Co2PGe (P-6m2)

This crystal was derived from Co2PSb (P-6m2; itself made from Co2AsSb by substitution) by replacing Sb by Ge.

We optimised the atoms and lattice with plane-wave PBEsol in VASP, keeping the symmetry. For comparison we relaxed it with the machine-learned potential PET-OMat-S.

Computing times, on virtual CPUs of a shared server
Method | k-points | One run
PBEsol (VASP) | 13×13×8 | 2 min on 1 CPU
r2SCAN (VASP) | 13×13×8 | 22 min on 1 CPU
PET-OMat-S | n/a | under 1 s on 1 CPU
One run is the wall time to compute the 4-atom cell from scratch, at fixed geometry with those k-points, plus any analysis of its bands, orbitals and charges, which differs between methods.

A machine-learned potential finds that this structure, once disturbed, distorts and gains at least 101 meV per atom. The density of states is a broadened average over interpolated bands, and can be 20% or more from the value at the Fermi level itself. The properties listed below are for a state with no moment on Co. The formation energy's elemental references include orthorhombic P. The Fermi velocity is from interpolated bands, which at times puts it 10 to 20% too low.

Property | PBEsol | PET-OMat-S
Formation energy (eV/atom) | −0.438 | −0.347
Volume per atom (Å³) | 12.31 | 12.83
Bulk modulus (GPa) | n/a | 167
Density of states at E_F (states/eV per atom) | 0.57 | n/a
Mean Fermi velocity (10⁵ m/s) | 5.2 | n/a

It has no band gap in PBEsol, and the states at the Fermi level are mainly Co d.

At 0 K, PET-OMat-S finds it unstable, with imaginary vibration in a supercell of 32 atoms (down to 137i cm⁻¹).

The crystal is hexagonal (P-6m2). Its primitive cell in fractional coordinates:
a, b, c = 3.379, 3.379, 4.979 Å; α, β, γ = 90°, 90°, 120°
P 0 0 0
Co 0.3333 0.6667 0.2355
Co 0.3333 0.6667 0.7645
Ge 0.6667 0.3333 0.5